Relaxed structures: NaZnAs

Biaxial strain was applied to NaZnAs in the (001) plane. Positive strain is tensile. The atoms and the rest of the lattice relaxed, so that the only stress is the imposed one.

NaZnAs (P4/nmm), relaxed in LDA (SIESTA):
{"group": "P4/nmm", "origin": 2, "cell": {"a": 4.06, "c": 6.89}, "sites": [["As", "2c", 0.25, 0.25, 0.7753], ["Na", "2c", 0.25, 0.25, 0.3455], ["Zn", "2a", 0.25, 0.75, 0]]}

NaZnAs (P4/nmm), +0.75% biaxial strain in the (001) plane, relaxed in PBEsol (Quantum ESPRESSO):
{"group": "P4/nmm", "origin": 2, "cell": {"a": 4.155, "c": 7.013}, "sites": [["As", "2c", 0.25, 0.25, 0.7829], ["Na", "2c", 0.25, 0.25, 0.3505], ["Zn", "2a", 0.25, 0.75, 0]]}

NaZnAs (P4/nmm), +0.75% biaxial strain in the (001) plane, relaxed in PBE (VASP):
{"group": "P4/nmm", "origin": 2, "cell": {"a": 4.226, "c": 7.096}, "sites": [["As", "2c", 0.25, 0.25, 0.7824], ["Na", "2c", 0.25, 0.25, 0.3505], ["Zn", "2a", 0.25, 0.75, 0]]}

NaZnAs (P4/nmm), +0.75% biaxial strain in the (001) plane, relaxed in r2SCAN (GPAW):
{"group": "P4/nmm", "origin": 2, "cell": {"a": 4.174, "c": 7.011}, "sites": [["As", "2c", 0.25, 0.25, 0.7837], ["Na", "2c", 0.25, 0.25, 0.3508], ["Zn", "2a", 0.25, 0.75, 0]]}

NaZnAs (P4/nmm), +0.75% biaxial strain in the (001) plane, relaxed in LDA (SIESTA):
{"group": "P4/nmm", "origin": 2, "cell": {"a": 4.092, "c": 6.858}, "sites": [["As", "2c", 0.25, 0.25, 0.7759], ["Na", "2c", 0.25, 0.25, 0.3449], ["Zn", "2a", 0.25, 0.75, 0]]}

NaZnAs (P4/nmm), +1.5% biaxial strain in the (001) plane, relaxed in PBEsol (Quantum ESPRESSO):
{"group": "P4/nmm", "origin": 2, "cell": {"a": 4.186, "c": 6.979}, "sites": [["As", "2c", 0.25, 0.25, 0.7834], ["Na", "2c", 0.25, 0.25, 0.35], ["Zn", "2a", 0.25, 0.75, 0]]}

NaZnAs (P4/nmm), +1.5% biaxial strain in the (001) plane, relaxed in PBE (VASP):
{"group": "P4/nmm", "origin": 2, "cell": {"a": 4.257, "c": 7.062}, "sites": [["As", "2c", 0.25, 0.25, 0.783], ["Na", "2c", 0.25, 0.25, 0.3501], ["Zn", "2a", 0.25, 0.75, 0]]}

NaZnAs (P4/nmm), +1.5% biaxial strain in the (001) plane, relaxed in r2SCAN (GPAW):
{"group": "P4/nmm", "origin": 2, "cell": {"a": 4.205, "c": 6.979}, "sites": [["As", "2c", 0.25, 0.25, 0.7843], ["Na", "2c", 0.25, 0.25, 0.3501], ["Zn", "2a", 0.25, 0.75, 0]]}

NaZnAs (P4/nmm), +1.5% biaxial strain in the (001) plane, relaxed in LDA (SIESTA):
{"group": "P4/nmm", "origin": 2, "cell": {"a": 4.122, "c": 6.828}, "sites": [["As", "2c", 0.25, 0.25, 0.7765], ["Na", "2c", 0.25, 0.25, 0.3444], ["Zn", "2a", 0.25, 0.75, 0]]}

NaZnAs (P4/nmm), +2.25% biaxial strain in the (001) plane, relaxed in PBEsol (Quantum ESPRESSO):
{"group": "P4/nmm", "origin": 2, "cell": {"a": 4.217, "c": 6.938}, "sites": [["As", "2c", 0.25, 0.25, 0.7839], ["Na", "2c", 0.25, 0.25, 0.3496], ["Zn", "2a", 0.25, 0.75, 0]]}

NaZnAs (P4/nmm), +2.25% biaxial strain in the (001) plane, relaxed in PBE (VASP):
{"group": "P4/nmm", "origin": 2, "cell": {"a": 4.289, "c": 7.027}, "sites": [["As", "2c", 0.25, 0.25, 0.7836], ["Na", "2c", 0.25, 0.25, 0.3497], ["Zn", "2a", 0.25, 0.75, 0]]}

NaZnAs (P4/nmm), +2.25% biaxial strain in the (001) plane, relaxed in r2SCAN (GPAW):
{"group": "P4/nmm", "origin": 2, "cell": {"a": 4.236, "c": 6.947}, "sites": [["As", "2c", 0.25, 0.25, 0.7849], ["Na", "2c", 0.25, 0.25, 0.3496], ["Zn", "2a", 0.25, 0.75, 0]]}

NaZnAs (P4/nmm), +2.25% biaxial strain in the (001) plane, relaxed in LDA (SIESTA):
{"group": "P4/nmm", "origin": 2, "cell": {"a": 4.153, "c": 6.795}, "sites": [["As", "2c", 0.25, 0.25, 0.7771], ["Na", "2c", 0.25, 0.25, 0.3439], ["Zn", "2a", 0.25, 0.75, 0]]}

NaZnAs (P4/nmm), +2.25% biaxial strain in the (001) plane, other dimensions held, relaxed in PBEsol (Quantum ESPRESSO):
{"group": "P4/nmm", "origin": 2, "cell": {"a": 4.217, "c": 7.037}, "sites": [["As", "2c", 0.25, 0.25, 0.7857], ["Na", "2c", 0.25, 0.25, 0.3495], ["Zn", "2a", 0.25, 0.75, 0]]}

NaZnAs (P4/nmm), +2.25% biaxial strain in the (001) plane, other dimensions held, relaxed in PBE (VASP):
{"group": "P4/nmm", "origin": 2, "cell": {"a": 4.289, "c": 7.129}, "sites": [["As", "2c", 0.25, 0.25, 0.7854], ["Na", "2c", 0.25, 0.25, 0.3496], ["Zn", "2a", 0.25, 0.75, 0]]}

NaZnAs (P4/nmm), +2.25% biaxial strain in the (001) plane, other dimensions held, relaxed in r2SCAN (GPAW):
{"group": "P4/nmm", "origin": 2, "cell": {"a": 4.236, "c": 7.043}, "sites": [["As", "2c", 0.25, 0.25, 0.7865], ["Na", "2c", 0.25, 0.25, 0.3498], ["Zn", "2a", 0.25, 0.75, 0]]}

NaZnAs (P4/nmm), +2.25% biaxial strain in the (001) plane, other dimensions held, relaxed in LDA (SIESTA):
{"group": "P4/nmm", "origin": 2, "cell": {"a": 4.153, "c": 6.89}, "sites": [["As", "2c", 0.25, 0.25, 0.7789], ["Na", "2c", 0.25, 0.25, 0.3441], ["Zn", "2a", 0.25, 0.75, 0]]}
